Computed properties of Pt5CuP (P4/mmm)

Pt5CuP was derived from Pt5AgP (P4/mmm) by replacing Ag by Cu.

Structure relaxed by r2SCAN in the program VASP. Relaxed separately: PBEsol (VASP), the machine-learned potential PET-OMat-S and MS1 (VASP).

Computing times, on virtual CPUs of a shared Intel Xeon server
Method | k-points | One run
r2SCAN (VASP) | 9×9×5 | 4.9 min on 1 CPU
PBEsol (VASP) | 9×9×5 | 81 s on 1 CPU
SCAN (VASP) | 9×9×5 | 9.2 min on 1 CPU
MS1 (VASP) | 9×9×5 | 4.6 min on 2 CPUs
PET-OMat-S | n/a | under 1 s on 1 CPU
One run is the wall time to compute the 7-atom cell from scratch, at fixed geometry with those k-points, plus any analysis of its bands, orbitals and charges, which differs between methods.

The formation energy's elemental references include orthorhombic P. MS1 is a meta-GGA “made simple”, with one fitted parameter. The density of states is a broadened average over interpolated bands, and can be 20% or more from the value at the Fermi level itself.

{"space_group": "P4/mmm (No. 123)", "abc_angstrom": [3.874, 3.874, 6.933], "angles": [90, 90, 90], "sites": [["P", "1b", 0, 0, 0.5], ["Cu", "1c", 0.5, 0.5, 0], ["Pt", "1a", 0, 0, 0], ["Pt", "4i", 0, 0.5, 0.2893]]}

At 0 K, PBEsol finds no imaginary vibration at the zone centre.

Formation energy (eV/atom): r2SCAN gives −0.281, PBEsol gives −0.262, PET-OMat-S gives −0.262, MS1 gives −0.242
Volume per atom (Å³): r2SCAN gives 14.86, PBEsol gives 14.60, PET-OMat-S gives 15.13, MS1 gives 14.42
Bulk modulus (GPa): r2SCAN gives 236, PBEsol gives 248, PET-OMat-S gives 213
Density of states at E_F (states/eV per atom): r2SCAN gives 0.73, PBEsol gives 0.78, MS1 gives 0.76
Shear modulus (GPa): r2SCAN gives 72, PBEsol gives 78, PET-OMat-S gives 63
Debye temperature from elasticity (K): r2SCAN gives 279, PBEsol gives 290, PET-OMat-S gives 263
Highest phonon at Γ (cm⁻¹): PBEsol gives 352, PET-OMat-S gives 323

It has no band gap in r2SCAN, and the states at the Fermi level are mainly Pt d.